Relaxed structures: Nb6BiSb

One point defect at a time was put into Nb6BiSb: Bi-on-Nb antisite; Sb vacancy. The perfect cell has 32 atoms. Its lattice was held, and the atoms relaxed.

A neutral Bi-on-Nb antisite in Nb6BiSb (Pm-3), 32-atom cell, relaxed in PBEsol (GPAW):
{"group": "Imm2", "cell": {"a": 10.533, "b": 10.533, "c": 10.533}, "sites": [["Bi", "2b", 0, 0.5, 0.6263], ["Bi", "4d", 0, 0.2397, 0.4953], ["Bi", "4d", 0, 0.2496, 0.9997], ["Nb", "2a", 0, 0, 0.1239], ["Nb", "2a", 0, 0, 0.3732], ["Nb", "2a", 0, 0, 0.6281], ["Nb", "2a", 0, 0, 0.8733], ["Nb", "2b", 0, 0.5, 0.1268], ["Nb", "2b", 0, 0.5, 0.3669], ["Nb", "2b", 0, 0.5, 0.8825], ["Nb", "8e", 0.1264, 0.2513, 0.2486], ["Nb", "8e", 0.1277, 0.2472, 0.7502], ["Nb", "8e", 0.2472, 0.1248, 0.9995], ["Nb", "8e", 0.2485, 0.3764, 0.0013], ["Sb", "4c", 0.2383, 0, 0.2554], ["Sb", "4c", 0.2497, 0, 0.75]]}

A neutral Sb vacancy in Nb6BiSb (Pm-3), 32-atom cell, relaxed in PBEsol (GPAW):
{"group": "Im-3", "cell": {"a": 10.533}, "sites": [["Bi", "8c", 0.25, 0.25, 0.25], ["Nb", "24g", 0, 0.1214, 0.2477], ["Nb", "24g", 0, 0.376, 0.2503], ["Sb", "6b", 0, 0, 0.5]]}
